Relaxed structures: Cd2Zn3S2Te3

In Cd2Zn3S2Te3, a fraction x of the S atoms was replaced by Se. Every composition used one cell of 20 atoms with 4 of these sites, and the atoms and the lattice relaxed.

Cd2Zn3S2Te3 (Cm), relaxed in r2SCAN (VASP):
{"group": "Cm", "cell": {"a": 7.357, "b": 4.253, "c": 17.605, "beta": 97.97}, "sites": [["Cd", "2a", 0.3009, 0, 0.8995], ["Cd", "2a", 0.4992, 0, 0.4964], ["S", "2a", 0.0482, 0.5, 0.6429], ["S", "2a", 0.1505, 0, 0.4509], ["Te", "2a", 0.2542, 0.5, 0.2642], ["Te", "2a", 0.3521, 0, 0.06], ["Te", "2a", 0.4436, 0.5, 0.8278], ["Zn", "2a", 0.1053, 0, 0.3177], ["Zn", "2a", 0.203, 0.5, 0.1133], ["Zn", "2a", 0.3928, 0.5, 0.6771]]}

Cd2Zn3S2Te3 (Cm), relaxed in PBEsol (VASP):
{"group": "Cm", "cell": {"a": 7.291, "b": 4.223, "c": 17.468, "beta": 97.89}, "sites": [["Cd", "2a", 0.3001, 0, 0.8995], ["Cd", "2a", 0.4992, 0, 0.4967], ["S", "2a", 0.047, 0.5, 0.6432], ["S", "2a", 0.1505, 0, 0.4514], ["Te", "2a", 0.255, 0.5, 0.2641], ["Te", "2a", 0.3535, 0, 0.0597], ["Te", "2a", 0.4425, 0.5, 0.8277], ["Zn", "2a", 0.1064, 0, 0.3179], ["Zn", "2a", 0.2048, 0.5, 0.1132], ["Zn", "2a", 0.391, 0.5, 0.6765]]}

Cd4Zn6SeS3Te6 (Cm), relaxed in PBEsol (VASP):
{"group": "Cm", "cell": {"a": 34.797, "b": 4.241, "c": 7.328, "beta": 94.12}, "sites": [["Cd", "2a", 0.2462, 0, 0.7489], ["Cd", "2a", 0.2478, 0.5, 0.2488], ["Cd", "2a", 0.4494, 0.5, 0.6505], ["Cd", "2a", 0.4512, 0, 0.1496], ["S", "2a", 0.2248, 0.5, 0.5733], ["S", "2a", 0.225, 0, 0.0766], ["S", "2a", 0.3213, 0.5, 0.2742], ["Se", "2a", 0.322, 0, 0.7751], ["Te", "2a", 0.0296, 0, 0.6764], ["Te", "2a", 0.0308, 0.5, 0.1762], ["Te", "2a", 0.1317, 0, 0.3772], ["Te", "2a", 0.132, 0.5, 0.8765], ["Te", "2a", 0.4147, 0, 0.4688], ["Te", "2a", 0.4151, 0.5, 0.9746], ["Zn", "2a", 0.0564, 0, 0.3529], ["Zn", "2a", 0.0566, 0.5, 0.8504], ["Zn", "2a", 0.1583, 0.5, 0.5514], ["Zn", "2a", 0.1583, 0, 0.0531], ["Zn", "2a", 0.3394, 0, 0.4364], ["Zn", "2a", 0.3395, 0.5, 0.9592]]}

Cd2Zn3SeSTe3 (Cm), relaxed in PBEsol (VASP):
{"group": "Cm", "cell": {"a": 34.962, "b": 4.26, "c": 7.359, "beta": 94.13}, "sites": [["Cd", "2a", 0.2475, 0.5, 0.2408], ["Cd", "2a", 0.2499, 0, 0.7582], ["Cd", "2a", 0.4491, 0, 0.1511], ["Cd", "2a", 0.4514, 0.5, 0.6482], ["S", "2a", 0.2245, 0, 0.0741], ["S", "2a", 0.3229, 0, 0.776], ["Se", "2a", 0.2247, 0.5, 0.5756], ["Se", "2a", 0.3229, 0.5, 0.274], ["Te", "2a", 0.0289, 0.5, 0.1765], ["Te", "2a", 0.0307, 0, 0.6763], ["Te", "2a", 0.1306, 0, 0.3737], ["Te", "2a", 0.1308, 0.5, 0.8796], ["Te", "2a", 0.4154, 0, 0.4751], ["Te", "2a", 0.4156, 0.5, 0.968], ["Zn", "2a", 0.0556, 0, 0.3491], ["Zn", "2a", 0.0558, 0.5, 0.8541], ["Zn", "2a", 0.1549, 0.5, 0.5527], ["Zn", "2a", 0.1581, 0, 0.0508], ["Zn", "2a", 0.34, 0, 0.4592], ["Zn", "2a", 0.3408, 0.5, 0.9369]]}

Cd4Zn6Se3STe6 (Cm), relaxed in PBEsol (VASP):
{"group": "Cm", "cell": {"a": 35.148, "b": 4.278, "c": 7.391, "beta": 94.11}, "sites": [["Cd", "2a", 0.2495, 0.5, 0.2504], ["Cd", "2a", 0.2513, 0, 0.75], ["Cd", "2a", 0.4493, 0, 0.1502], ["Cd", "2a", 0.4511, 0.5, 0.649], ["S", "2a", 0.3239, 0, 0.7749], ["Se", "2a", 0.2241, 0, 0.073], ["Se", "2a", 0.2243, 0.5, 0.5769], ["Se", "2a", 0.3244, 0.5, 0.2762], ["Te", "2a", 0.0289, 0.5, 0.176], ["Te", "2a", 0.03, 0, 0.6759], ["Te", "2a", 0.1294, 0.5, 0.8766], ["Te", "2a", 0.1297, 0, 0.3759], ["Te", "2a", 0.4159, 0.5, 0.9689], ["Te", "2a", 0.4162, 0, 0.4746], ["Zn", "2a", 0.0548, 0.5, 0.8521], ["Zn", "2a", 0.0549, 0, 0.3498], ["Zn", "2a", 0.1548, 0.5, 0.5521], ["Zn", "2a", 0.1548, 0, 0.0504], ["Zn", "2a", 0.3413, 0, 0.4598], ["Zn", "2a", 0.3413, 0.5, 0.9372]]}

Cd2Zn3Se2Te3 (Cm), relaxed in r2SCAN (VASP):
{"group": "Cm", "cell": {"a": 7.478, "b": 4.325, "c": 17.915, "beta": 97.96}, "sites": [["Cd", "2a", 0.0004, 0.5, 0.4977], ["Cd", "2a", 0.3024, 0, 0.9016], ["Se", "2a", 0.0503, 0.5, 0.6476], ["Se", "2a", 0.1496, 0, 0.4462], ["Te", "2a", 0.2512, 0.5, 0.2587], ["Te", "2a", 0.3515, 0, 0.0599], ["Te", "2a", 0.4464, 0.5, 0.8342], ["Zn", "2a", 0.1008, 0, 0.3082], ["Zn", "2a", 0.2013, 0.5, 0.1101], ["Zn", "2a", 0.3962, 0.5, 0.6857]]}

Cd2Zn3Se2Te3 (Cm), relaxed in PBEsol (VASP):
{"group": "Cm", "cell": {"a": 7.422, "b": 4.296, "c": 17.76, "beta": 97.92}, "sites": [["Cd", "2a", 0.3005, 0, 0.9015], ["Cd", "2a", 0.4994, 0, 0.4979], ["Se", "2a", 0.0483, 0.5, 0.648], ["Se", "2a", 0.1488, 0, 0.4467], ["Te", "2a", 0.2533, 0.5, 0.2586], ["Te", "2a", 0.3538, 0, 0.0596], ["Te", "2a", 0.4447, 0.5, 0.8344], ["Zn", "2a", 0.1033, 0, 0.3082], ["Zn", "2a", 0.2039, 0.5, 0.1096], ["Zn", "2a", 0.3939, 0.5, 0.6854]]}
